Relaxed structures: Ag2O3

The amount of In in Ag2O3 was varied, by putting it in place of one Ag atom in cells of 30, 20 and 10 atoms. In each cell the atoms and the lattice relaxed.

Ag2O3 (Fdd2), relaxed in PBEsol+D3(BJ) (SIESTA) (doubtful: it relaxed to a cell whose proportions differ from the given one's by over 8%):
{"group": "Fdd2", "cell": {"a": 10.531, "b": 12.9, "c": 3.517}, "sites": [["Ag", "16b", 0.1184, 0.2022, 0.0023], ["O", "8a", 0, 0, 0.1166], ["O", "16b", 0.0153, 0.3328, 0.0999]]}

In substituting for Ag in Ag2O3 (Fdd2), 8.33% In, relaxed in HSE06 (our DFT code):
30
Lattice="-5.2891 -0.033 -5.7398 5.1957 0.0651 -5.65 -5.3029 -6.4415 -0.0258" pbc="T T T"
O -2.707 -3.17 -10.702
Ag -3.978 -5.8 -10.407
O -2.543 -5.352 -9.05
O -2.909 -1.05 -9.023
O -5.38 -6.386 -7.885
Ag -6.569 -3.84 -7.63
Ag 1.163 -2.534 -7.585
O -7.794 -5.397 -7.17
O 2.358 -1.011 -7.144
O -2.726 -3.184 -6.964
Ag -1.454 -0.598 -6.661
Ag -4.003 -5.844 -6.637
O -5.16 -4.264 -6.2
O -0.213 -2.093 -6.199
In -1.114 -4.052 -5.976
O -0.176 -6.173 -5.889
Ag -4.085 -2.646 -5.718
O -2.89 -1.078 -5.267
O -2.613 -5.415 -5.234
Ag 3.754 -0.541 -4.687
O -5.511 -2.182 -4.308
O 0.172 -4.187 -4.237
O -5.302 -6.407 -4.035
Ag -6.542 -3.826 -3.822
Ag 1.185 -2.575 -3.737
O -2.655 -3.255 -3.138
Ag -1.42 -0.607 -2.868
Ag -3.933 -5.827 -2.797
O -0.251 -2.15 -2.362
O -5.155 -4.246 -2.311

In substituting for Ag in Ag2O3 (Fdd2), 8.33% In, relaxed in PBEsol (our DFT code):
30
Lattice="-5.2962 -0.0256 -5.5903 5.1902 0.0719 -5.4915 -5.3031 -6.4783 -0.023" pbc="T T T"
O -2.724 -3.174 -10.494
Ag -3.999 -5.816 -10.118
O -2.572 -5.361 -8.75
O -2.902 -1.066 -8.734
O -5.388 -6.415 -7.734
Ag -6.579 -3.86 -7.434
Ag 1.166 -2.535 -7.389
O -7.818 -5.417 -6.936
O 2.372 -1.018 -6.896
O -2.719 -3.178 -6.838
Ag -4.017 -5.867 -6.454
Ag -1.459 -0.603 -6.482
O -5.186 -4.282 -5.992
O -0.21 -2.097 -5.988
In -1.14 -4.072 -5.803
Ag -4.091 -2.644 -5.568
O -2.882 -1.087 -5.076
O -2.642 -5.431 -5.043
Ag 3.757 -0.547 -4.558
O -5.495 -2.181 -4.161
O 0.142 -4.21 -4.068
O -5.305 -6.445 -3.994
Ag -6.555 -3.851 -3.74
Ag 1.181 -2.574 -3.648
O -2.653 -3.28 -3.127
Ag -1.418 -0.61 -2.793
Ag -3.936 -5.852 -2.73
O -5.156 -4.261 -2.261
O -0.235 -2.149 -2.249
O -5.374 -6.272 -0.295

In substituting for Ag in Ag2O3 (Fdd2), 8.33% In, relaxed in r2SCAN (our DFT code):
30
Lattice="-5.3245 -0.0277 -5.5805 5.2148 0.0701 -5.4789 -5.3296 -6.5182 -0.0268" pbc="T T T"
O -2.741 -3.198 -10.475
Ag -4.024 -5.858 -10.101
O -2.579 -5.4 -8.742
O -2.928 -1.072 -8.719
O -5.414 -6.461 -7.723
Ag -6.617 -3.882 -7.419
Ag 1.168 -2.554 -7.371
O -7.851 -5.453 -6.93
O 2.373 -1.026 -6.886
O -2.732 -3.217 -6.82
Ag -1.466 -0.606 -6.468
Ag -4.039 -5.906 -6.443
O -5.205 -4.311 -5.986
O -0.224 -2.117 -5.976
In -1.146 -4.096 -5.789
Ag -4.109 -2.667 -5.557
O -2.906 -1.094 -5.071
O -2.641 -5.463 -5.041
Ag 3.775 -0.549 -4.546
O -5.534 -2.196 -4.156
O 0.149 -4.236 -4.072
O -5.331 -6.486 -3.99
Ag -6.592 -3.872 -3.734
Ag 1.187 -2.593 -3.639
O -2.666 -3.294 -3.123
Ag -1.424 -0.614 -2.789
Ag -3.96 -5.891 -2.725
O -5.183 -4.289 -2.249
O -0.243 -2.162 -2.246
O -5.402 -6.31 -0.298

In substituting for Ag in Ag2O3 (Fdd2), 8.33% In, relaxed in r2SCAN+D4 (our DFT code):
30
Lattice="-5.3155 -0.0259 -5.5114 5.2017 0.072 -5.407 -5.3185 -6.5152 -0.0264" pbc="T T T"
O -2.741 -3.192 -10.36
Ag -4.022 -5.852 -9.97
O -2.574 -5.394 -8.623
O -2.927 -1.07 -8.599
O -5.404 -6.458 -7.641
Ag -6.608 -3.878 -7.326
Ag 1.164 -2.549 -7.279
O -7.835 -5.447 -6.837
O -2.728 -3.217 -6.751
O 2.363 -1.024 -6.789
Ag -4.035 -5.9 -6.36
Ag -1.462 -0.604 -6.385
O -5.195 -4.307 -5.903
O -0.227 -2.113 -5.889
In -1.153 -4.088 -5.705
Ag -4.1 -2.662 -5.487
O -2.637 -5.459 -4.964
O -2.904 -1.093 -5
Ag 3.767 -0.548 -4.484
O -5.527 -2.193 -4.097
O -5.321 -6.483 -3.956
O 0.148 -4.234 -4.007
Ag -6.582 -3.869 -3.691
Ag 1.184 -2.589 -3.592
O -2.657 -3.289 -3.104
Ag -1.42 -0.613 -2.754
Ag -3.955 -5.886 -2.689
O -5.17 -4.285 -2.222
O -0.244 -2.158 -2.205
O -5.392 -6.31 -0.307

In substituting for Ag in Ag2O3 (Fdd2), 8.33% In, relaxed in PBEsol+D3(BJ) (SIESTA) (doubtful: it relaxed to a cell whose proportions differ from the given one's by over 8%):
30
Lattice="-5.3412 -0.0137 -5.3268 5.2235 0.0827 -5.2223 -5.3416 -6.5282 -0.0142" pbc="T T T"
O -2.766 -3.175 -10.106
Ag -4.053 -5.834 -9.624
O -2.61 -5.377 -8.254
O -2.926 -1.068 -8.248
O -5.428 -6.471 -7.455
Ag -6.644 -3.89 -7.09
Ag 1.179 -2.527 -7.058
O -2.726 -3.179 -6.608
O -7.886 -5.446 -6.538
O 2.397 -1.024 -6.489
Ag -1.462 -0.618 -6.171
Ag -4.06 -5.891 -6.14
O -5.239 -4.307 -5.65
O -0.191 -2.103 -5.622
In -1.193 -4.073 -5.479
Ag -4.113 -2.638 -5.31
O -2.894 -1.094 -4.76
O -2.675 -5.451 -4.719
Ag 3.788 -0.557 -4.342
O -5.349 -6.492 -3.894
O -5.536 -2.185 -3.912
O 0.122 -4.245 -3.785
Ag -6.625 -3.887 -3.592
Ag 1.183 -2.566 -3.489
O -2.655 -3.295 -3.103
Ag -1.422 -0.62 -2.661
Ag -3.98 -5.883 -2.593
O -5.193 -4.278 -2.149
O -0.226 -2.151 -2.065
O -5.425 -6.316 -0.371

In substituting for Ag in Ag2O3 (Fdd2), 12.5% In, relaxed in HSE06 (our DFT code):
20
Lattice="5.232 0.081 -1.8349 -0.0686 -6.4014 1.9249 -0.0886 0.0294 -7.5956" pbc="T T T"
Ag 3.735 -0.517 -8.497
O 4.987 -1.993 -8.018
In 4.081 -3.965 -7.821
O 2.342 -1.009 -7.104
O 2.56 -3.148 -4.957
Ag 1.274 -5.75 -4.655
Ag 3.763 -0.529 -4.693
O 0.127 -4.181 -4.229
O 4.947 -2.07 -4.187
O 5.106 -6.281 -3.918
Ag 3.91 -3.717 -3.705
Ag 1.15 -2.569 -3.748
O 2.69 -5.297 -3.279
O 2.341 -1.009 -3.313
O 2.561 -3.15 -1.231
Ag 1.249 -5.812 -0.834
O 0.076 -4.198 -0.36
O 5.123 -6.103 -0.132
Ag 1.228 -2.557 0.022
O 2.671 -5.377 0.516

In substituting for Ag in Ag2O3 (Fdd2), 12.5% In, relaxed in PBEsol (our DFT code):
20
Lattice="5.2336 0.0827 -1.7743 -0.0633 -6.444 1.8808 -0.103 0.0406 -7.3848" pbc="T T T"
Ag 3.716 -0.527 -8.244
O 4.977 -2.003 -7.732
In 4.044 -3.994 -7.569
O 2.332 -1.023 -6.831
O 2.56 -3.165 -4.904
Ag 3.772 -0.528 -4.569
Ag 1.255 -5.778 -4.499
O 0.102 -4.199 -4.056
O 4.973 -2.063 -4.031
O 5.115 -6.309 -3.875
Ag 1.155 -2.566 -3.666
Ag 3.91 -3.739 -3.618
O 2.364 -1.025 -3.182
O 2.677 -5.311 -3.127
O 2.581 -3.149 -1.243
Ag 1.25 -5.842 -0.818
O 0.078 -4.217 -0.355
O 5.12 -6.151 -0.156
Ag 1.228 -2.572 0.033
O 2.647 -5.413 0.565

In substituting for Ag in Ag2O3 (Fdd2), 12.5% In, relaxed in r2SCAN (our DFT code):
20
Lattice="5.2573 0.0829 -1.7638 -0.0623 -6.4844 1.8723 -0.1111 0.0374 -7.3638" pbc="T T T"
Ag 3.724 -0.53 -8.212
O 4.973 -2.023 -7.702
In 4.05 -4.016 -7.537
O 2.323 -1.032 -6.812
O 2.578 -3.186 -4.895
Ag 3.792 -0.531 -4.556
Ag 1.252 -5.82 -4.486
O 0.108 -4.223 -4.06
O 4.991 -2.076 -4.016
Ag 1.163 -2.584 -3.658
Ag 3.926 -3.76 -3.603
O 2.368 -1.029 -3.176
O 2.697 -5.35 -3.128
O -0.114 -6.433 -2.102
O 2.586 -3.186 -1.23
Ag 1.256 -5.878 -0.815
O 0.073 -4.249 -0.342
O 5.142 -6.189 -0.15
Ag 1.228 -2.592 0.038
O 2.672 -5.444 0.559

In substituting for Ag in Ag2O3 (Fdd2), 12.5% In, relaxed in r2SCAN+D4 (our DFT code):
20
Lattice="5.245 0.0856 -1.723 -0.059 -6.4888 1.8478 -0.1306 0.0425 -7.2509" pbc="T T T"
Ag 3.689 -0.527 -8.069
O 4.927 -2.018 -7.55
In 4.005 -4.006 -7.385
O 2.286 -1.034 -6.685
O 2.58 -3.185 -4.845
Ag 3.785 -0.526 -4.483
Ag 1.231 -5.821 -4.402
O 0.106 -4.216 -3.987
O 4.978 -2.067 -3.935
Ag 1.164 -2.578 -3.608
Ag 3.914 -3.757 -3.54
O 2.693 -5.35 -3.069
O 2.359 -1.026 -3.116
O -0.108 -6.433 -2.092
O 2.575 -3.191 -1.218
Ag 1.25 -5.878 -0.799
O 0.069 -4.252 -0.331
O 5.128 -6.193 -0.134
Ag 1.217 -2.595 0.045
O 2.661 -5.45 0.576

In substituting for Ag in Ag2O3 (Fdd2), 12.5% In, relaxed in PBEsol+D3(BJ) (SIESTA) (doubtful: it relaxed to a cell whose proportions differ from the given one's by over 8%):
20
Lattice="5.2645 0.1022 -1.5862 -0.0496 -6.5407 1.7873 -0.219 0.067 -6.9349" pbc="T T T"
Ag 3.589 -0.537 -7.673
O 4.842 -1.997 -7.068
In 3.854 -3.977 -6.904
O 2.189 -1.054 -6.269
O 2.629 -3.189 -4.749
Ag 3.79 -0.52 -4.269
Ag 1.151 -5.848 -4.155
O 0.068 -4.208 -3.743
O 5.012 -2.043 -3.661
Ag 1.166 -2.554 -3.496
Ag 3.91 -3.776 -3.355
O 2.361 -1.034 -2.898
O 2.667 -5.37 -2.843
O -0.104 -6.464 -2.094
O 2.597 -3.183 -1.214
Ag 1.23 -5.903 -0.742
O 0.039 -4.275 -0.292
O 5.13 -6.217 -0.094
Ag 1.188 -2.602 0.047
O 2.625 -5.511 0.673

In substituting for Ag in Ag2O3 (Fdd2), 25% In, relaxed in HSE06 (our DFT code):
10
Lattice="-0.3797 0.0458 -3.4733 -5.6669 -0.2604 -2.2752 0.5396 6.6028 1.6529" pbc="T T T"
Ag -4.537 0.419 -4.63
O -5.449 2.155 -4.28
Ag -4.327 3.763 -4.031
O -2.934 0.805 -3.483
O -2.381 3.084 -1.622
Ag -1.297 5.916 -1.152
O -0.079 4.504 -0.445
O -0.037 0.398 -0.067
In -1.081 2.481 -0.056
O -2.808 5.239 -0.025

In substituting for Ag in Ag2O3 (Fdd2), 25% In, relaxed in PBEsol (our DFT code):
10
Lattice="-0.3729 0.0471 -3.4516 -5.6623 -0.2398 -2.2499 0.5125 6.596 1.6419" pbc="T T T"
Ag -4.532 0.435 -4.596
O -5.478 2.175 -4.264
Ag -4.339 3.787 -4.006
O -2.952 0.836 -3.399
O -2.389 3.124 -1.636
Ag -1.314 5.906 -1.139
O -0.08 4.504 -0.409
O -0.024 0.363 -0.135
In -1.094 2.475 -0.08
O -2.797 5.229 0.044

In substituting for Ag in Ag2O3 (Fdd2), 25% In, relaxed in r2SCAN (our DFT code):
10
Lattice="-0.3735 0.0463 -3.4446 -5.6848 -0.2406 -2.244 0.513 6.6283 1.6405" pbc="T T T"
Ag -4.549 0.439 -4.586
O -5.501 2.184 -4.25
Ag -4.356 3.804 -3.991
O -2.947 0.842 -3.41
O -2.4 3.127 -1.629
Ag -1.319 5.936 -1.134
O -0.088 4.522 -0.403
O -0.026 0.366 -0.13
In -1.097 2.491 -0.074
O -2.817 5.26 0.043

In substituting for Ag in Ag2O3 (Fdd2), 25% In, relaxed in r2SCAN+D4 (our DFT code):
10
Lattice="-0.3672 0.0476 -3.4239 -5.6655 -0.2353 -2.2222 0.5046 6.6076 1.628" pbc="T T T"
Ag -4.53 0.443 -4.554
O -5.483 2.182 -4.22
Ag -4.341 3.799 -3.96
O -2.933 0.846 -3.381
O -2.399 3.126 -1.624
Ag -1.316 5.918 -1.125
O -0.087 4.509 -0.393
O -0.025 0.355 -0.142
In -1.097 2.483 -0.078
O -2.808 5.246 0.056

In substituting for Ag in Ag2O3 (Fdd2), 25% In, relaxed in PBEsol+D3(BJ) (SIESTA):
10
Lattice="-0.3372 0.0517 -3.4054 -5.6416 -0.1981 -2.1629 0.4503 6.5596 1.6121" pbc="T T T"
Ag -4.499 0.468 -4.496
O -5.491 2.2 -4.178
Ag -4.331 3.825 -3.92
O -2.94 0.872 -3.246
O -3.129 5.27 -3.238
O -2.405 3.203 -1.643
Ag -1.341 5.849 -1.122
O -0.067 4.477 -0.352
O -0.028 0.311 -0.23
In -1.118 2.455 -0.119
